Computed properties of Y5MoWS12 (C2)

This crystal was built from Y5Mo2O12 (C2/m) by replacing O by S, then replacing 50% of the Mo by W in an ordered pattern.

Method
The geometry is from r2SCAN (VASP, 450 eV cutoff) under symmetry constraints. Values from PBEsol (GPAW) and the machine-learned potential PET-OMat-S follow a separate relaxation.

Computing times, on virtual CPUs of a shared Intel Xeon server
Method | k-points | One run
r2SCAN (VASP) | 5×5×4 | not given
r2SCAN (GPAW) | 5×5×4 | 21 min on 8 CPUs
PBEsol (GPAW) | 5×5×4 | 6.7 min on 8 CPUs
MVS (VASP) | 5×5×4 | not given
PET-OMat-S | n/a | under 1 s on 1 CPU
PBEsol+DMFT (w2dynamics) | 6×6×4 | not given
One run is the wall time to compute the 19-atom cell from scratch, at fixed geometry with those k-points, plus any analysis of its bands, orbitals and charges, which differs between methods. DMFT's k-points and times are for primitive cells, which can have fewer atoms, and one run covers its bands and all the iterations of its loop.

r2SCAN tends to overstate a metal's moments. The formation energy's elemental references include the S8 molecule. The spins were started parallel, and another order may lie lower. A review of the runs doubts the spin moment per atom from r2SCAN (VASP), PBEsol (GPAW) and MVS (VASP), as a missing or small moment may come from starting with too little spin, or none.

Structure
The crystal is monoclinic, C2 (No. 5), with a = 14.882 Å, b = 6.896 Å, c = 8.863 Å, β = 107.8°. Its sites are S 4c (0.0017, 0.995, 0.300), 4c (0.0044, 0.492, 0.687), 4c (0.1486, 0.258, 0.067), 4c (0.1489, 0.752, 0.071), 4c (0.1646, 0.253, 0.585), 4c (0.3302, 0.248, 0.415); Y 2a (0, 0.007, 0), 4c (0.3004, 0.006, 0.144), 4c (0.3191, 0.002, 0.672); W 2b (0, 0.203, 1/2); Mo 2b (0, 0.776, 1/2).

Properties
Property | r2SCAN | PBEsol | PET-OMat-S
Formation energy (eV/atom) | −1.765 | −1.576 | −1.521
Spin moment per atom (μB) | 0.05 | 0.04 | n/a
Volume per atom (Å³) | 22.79 | 22.00 | 22.87
Bulk modulus (GPa) | n/a | n/a | 75

It has no band gap in r2SCAN, and the states at the Fermi level are mainly Mo d and S p. Dynamical mean-field theory (PBEsol+DMFT in w2dynamics; U = 3.2 eV and J = 0.53 eV on Mo d; a static U of 3 eV on S p) describes the paramagnet at 600 K. Such results depend on U and J, and some true Mott insulators stay metals. The paramagnet is a metal whose quasiparticles are damped, so its mass enhancement is rough. It has a mass enhancement of 1.6 and unscreened d moments of up to 0.8 μB.

Stability
At 0 K, PET-OMat-S finds no imaginary vibration at the zone centre. Its r2SCAN energy of mixing from Y5Mo2S12 and Y5W2S12 in the C2/m structure is −9 meV/atom.